Relaxed structures: Cd2HgTe3

In Cd2HgTe3, every Te atom was replaced by S or Se. Each began in the structure of Cd2HgTe3, and the atoms and the lattice relaxed within its symmetry.

Cd2HgTe3 (P3m1), relaxed in PBEsol+D3(BJ) (SIESTA):
{"group": "P3m1", "cell": {"a": 4.52, "c": 11.081}, "sites": [["Cd", "1a", 0, 0, 0.0001], ["Cd", "1c", "2/3", "1/3", 0.3322], ["Hg", "1b", "1/3", "2/3", 0.6674], ["Te", "1a", 0, 0, 0.7504], ["Te", "1b", "1/3", "2/3", 0.417], ["Te", "1c", "2/3", "1/3", 0.0828]]}

Cd2HgSe3 (P3m1), relaxed in PBEsol (VASP):
{"group": "P3m1", "cell": {"a": 4.323, "c": 10.569}, "sites": [["Cd", "1a", 0, 0, 0.0013], ["Cd", "1c", "2/3", "1/3", 0.3331], ["Hg", "1b", "1/3", "2/3", 0.6662], ["Se", "1a", 0, 0, 0.7515], ["Se", "1b", "1/3", "2/3", 0.4148], ["Se", "1c", "2/3", "1/3", 0.0831]]}

Cd2HgSe3 (P3m1), relaxed in PBEsol+D3(BJ) (SIESTA):
{"group": "P3m1", "cell": {"a": 4.27, "c": 10.361}, "sites": [["Cd", "1a", 0, 0, 0.0018], ["Cd", "1c", "2/3", "1/3", 0.333], ["Hg", "1b", "1/3", "2/3", 0.6684], ["Se", "1a", 0, 0, 0.7504], ["Se", "1b", "1/3", "2/3", 0.4147], ["Se", "1c", "2/3", "1/3", 0.0819]]}
